Crystal record: Mn3Cu2Cd3 (Immm)

This crystal was built from Ni3Cu2Zn3 (Immm) by replacing Ni by Mn, then replacing Zn by Cd.

How was it computed?
VASP relaxed the cell in r2SCAN, with PBE PAW potentials (Mn_pv, Cu, Cd), a 500 eV cutoff, Gaussian smearing of 0.1 eV. A copy was also relaxed with PBEsol (VASP) and the machine-learned potential PET-OMat-S.

Computing times, on virtual CPUs of a shared Intel Xeon server
Method | k-points | One run
r2SCAN (VASP) | 9×9×9 | not given
r2SCAN (GPAW) | 9×9×9 | 36 min on 8 CPUs
PBEsol (VASP) | 9×9×9 | not given
TM (VASP) | 9×9×9 | not given
PET-OMat-S | n/a | under 1 s on 1 CPU
PBEsol+DMFT (w2dynamics) | 8×8×8 | not given
One run is the wall time to compute the 8-atom cell from scratch, at fixed geometry with those k-points, plus any analysis of its bands, orbitals and charges, which differs between methods. DMFT's k-points and times are for primitive cells, which can have fewer atoms, and one run covers its bands and all the iterations of its loop.

r2SCAN tends to overstate a metal's moments. The formation energy's elemental references include antiferromagnetic fcc Mn. The density of states is a broadened average over interpolated bands, and can be 20% or more from the value at the Fermi level itself. The spins were started parallel, and another order may lie lower.

Where are the atoms?
The crystal is orthorhombic (Immm). Its primitive cell in extended XYZ format, in Å:
8
Lattice="0 -4.1636 0 -4.2024 0 0 2.1012 2.0818 -7.4869" pbc="T T T"
Mn 0 0 0
Mn -2.101 0 -2.092
Mn 0 -2.082 -5.395
Cu -2.101 -2.082 -3.782
Cu 0 0 -3.704
Cd -2.101 -2.082 0
Cd -2.101 0 -5.414
Cd 0 -2.082 -2.072

What does the calculation predict?
Property | r2SCAN | PBEsol | PET-OMat-S
Formation energy (eV/atom) | 0.056 | 0.280 | 0.214
Spin moment per atom (μB) | 1.52 | 1.36 | n/a
Volume per atom (Å³) | 16.37 | 15.36 | 16.13
Bulk modulus (GPa) | n/a | n/a | 78
Density of states at E_F (states/eV per atom) | 0.40 | 0.76 | n/a

It has no band gap in r2SCAN. Dynamical mean-field theory (PBEsol+DMFT in w2dynamics; U = 6 eV and J = 0.76 eV on Mn d) describes the paramagnet at 600 K. Such results depend on U and J. The paramagnet is a metal whose carriers scatter strongly off the large moments of Mn, so no mass enhancement is given. It has unscreened d moments of up to 3.7 μB.

What is known of its stability?
At 0 K, PET-OMat-S finds no imaginary vibration in a supercell of 32 atoms. In r2SCAN it is unstable against its elements.